Orthorhombic W2O3S3 from first principles

This crystal was built from Mo2O3S3 (C2/m; itself made from WO3 by substitution) by replacing Mo by W.

How was it computed?
The geometry is from PBEsol (VASP, 520 eV cutoff) under symmetry constraints. Values from the machine-learned potential CHGNet 0.3.0 follow a separate relaxation.

Computing times, on virtual CPUs of a shared server
Method | k-points | One run
PBEsol (VASP) | 6×6×9 | not given
r2SCAN (Quantum ESPRESSO) | 6×6×9 | 7 min on 16 CPUs
CHGNet 0.3.0 | n/a | under 1 s on 1 CPU
One run is the wall time to compute the 8-atom cell from scratch, at fixed geometry with those k-points, plus any analysis of its bands, orbitals and charges, which differs between methods.

A machine-learned potential finds that this structure, once disturbed, distorts and gains at least 104 meV per atom. The formation energy's elemental references include the S8 molecule. The density of states is a broadened average over interpolated bands, and can be 20% or more from the value at the Fermi level itself. A review of the runs doubts the density of states, as the average over energy may be far from the value at the Fermi level itself, and can even change the other way.

Where are the atoms?
Orthorhombic, Cmmm (No. 65), with a = 8.471 Å, b = 9.337 Å, c = 3.788 Å
O 4h (0.279, 0, 1/2), 2b (0, 1/2, 0)
S 4e (1/4, 1/4, 0), 2a (0, 0, 0)
W 4g (0.276, 0, 0)

What does the calculation predict?
Property | PBEsol | CHGNet 0.3.0
Formation energy (eV/atom) | −1.087 | n/a
Volume per atom (Å³) | 18.73 | 20.11
Bulk modulus (GPa) | n/a | 103
Density of states at E_F (states/eV per atom) | 0.29 | n/a
Highest phonon at Γ (cm⁻¹) | n/a | 566

It has no band gap in PBEsol, and the states at the Fermi level are mainly S p and W d. Local-orbital PBEsol in the program SIESTA disagrees on the highest TO phonon at Γ, giving 731 cm⁻¹.

What is known of its stability?
At 0 K, local-orbital PBEsol in the program SIESTA finds it unstable, with imaginary vibration at the zone centre (down to 66i cm⁻¹).